Relaxed structures: Co2FeSi

In Co2FeSi, every Si atom was replaced by In, Sn or Pb. Each began in the structure of Co2FeSi, and the atoms and the lattice relaxed within its symmetry.

Co2FeSi (Fm-3m), spin-polarized, relaxed in AM05 (VASP):
{"group": "Fm-3m", "cell": {"a": 5.536}, "sites": [["Co", "8c", 0.25, 0.25, 0.25], ["Fe", "4a", 0, 0, 0], ["Si", "4b", 0, 0, 0.5]]}

Co2FeSn (Fm-3m), spin-polarized, relaxed in r2SCAN (our DFT code):
{"group": "Fm-3m", "cell": {"a": 5.961}, "sites": [["Co", "8c", 0.25, 0.25, 0.25], ["Fe", "4a", 0, 0, 0], ["Sn", "4b", 0, 0, 0.5]]}

Co2FeSn (Fm-3m), spin-polarized, relaxed in HSE06 (our DFT code):
{"group": "Fm-3m", "cell": {"a": 5.985}, "sites": [["Co", "8c", 0.25, 0.25, 0.25], ["Fe", "4a", 0, 0, 0], ["Sn", "4b", 0, 0, 0.5]]}

Co2FePb (Fm-3m), spin-polarized, relaxed in AM05 (VASP):
{"group": "Fm-3m", "cell": {"a": 6.001}, "sites": [["Co", "8c", 0.25, 0.25, 0.25], ["Fe", "4a", 0, 0, 0], ["Pb", "4b", 0, 0, 0.5]]}
